Relaxed structures: SnGe2SSe2

Films of SnGe2SSe2 with (11-20) faces were cut to different thicknesses. Each has the bulk's composition, and bare surfaces. Indices refer to the conventional cell of the ordered crystal (P3m1). The in-plane lattice was held at the bulk's, and all atoms relaxed.

SnGe2SSe2 (P3m1), relaxed in PBEsol (GPAW):
{"group": "P3m1", "cell": {"a": 3.958, "c": 9.911}, "sites": [["Ge", "1b", "1/3", "2/3", 0.6683], ["Ge", "1c", "2/3", "1/3", 0.3429], ["S", "1b", "1/3", "2/3", 0.1718], ["Se", "1a", 0, 0, 0.4859], ["Se", "1c", "2/3", "1/3", 0.8116], ["Sn", "1a", 0, 0, 0.0195]]}

The (11-20) surface of SnGe2SSe2 (P3m1), 4.0 Å film, relaxed in PBEsol (GPAW):
12
Lattice="9.9112 0 0 0 6.855 0 0 0 14.9806" pbc="T T F"
Sn 9.78 3.295 6.38
Se 5.066 3.52 6.628
Ge 6.512 5.729 6.581
Ge 3.347 1.004 6.665
Se 1.775 5.756 6.8
S 8.208 1.262 7.014
S 8.208 4.689 7.967
Se 1.775 2.328 8.181
Ge 3.347 4.431 8.316
Se 5.066 0.092 8.352
Ge 6.512 2.301 8.4
Sn 9.78 6.723 8.6

The (11-20) surface of SnGe2SSe2 (P3m1), 5.9 Å film, relaxed in PBEsol (GPAW):
18
Lattice="9.9112 0 0 0 6.855 0 0 0 16.9612" pbc="T T F"
Sn 9.627 3.322 6.476
Se 1.928 5.867 6.547
Se 5.094 3.562 6.613
Ge 3.201 0.972 6.721
S 8.275 1.304 6.68
Ge 6.512 5.436 6.672
Se 5.052 0.009 8.481
Sn 9.836 0.024 8.481
Ge 6.698 2.281 8.481
Se 1.628 2.425 8.481
S 8.158 4.549 8.481
Ge 3.421 4.626 8.481
Ge 3.201 0.972 10.241
S 8.275 1.304 10.282
Se 5.094 3.562 10.348
Ge 6.512 5.436 10.289
Se 1.928 5.867 10.414
Sn 9.627 3.322 10.486

The (11-20) surface of SnGe2SSe2 (P3m1), 7.9 Å film, relaxed in PBEsol (GPAW):
24
Lattice="9.9112 0 0 0 6.855 0 0 0 18.9418" pbc="T T F"
Sn 9.719 3.327 6.419
Ge 3.311 0.984 6.609
Se 5.07 3.504 6.563
Ge 6.519 5.624 6.631
Se 1.79 5.781 6.565
S 8.215 1.241 6.754
Se 1.804 2.348 8.19
Ge 3.348 4.519 8.209
S 8.175 4.654 8.152
Se 5.034 0.078 8.337
Ge 6.572 2.268 8.276
Sn 9.823 6.801 8.392
Sn 9.823 3.374 10.549
Se 5.034 3.505 10.605
Ge 3.348 1.092 10.733
Ge 6.572 5.695 10.666
S 8.175 1.226 10.79
Se 1.804 5.775 10.752
S 8.215 4.669 12.187
Ge 6.519 2.197 12.311
Ge 3.311 4.412 12.333
Se 5.07 0.076 12.379
Se 1.79 2.354 12.377
Sn 9.719 6.754 12.523
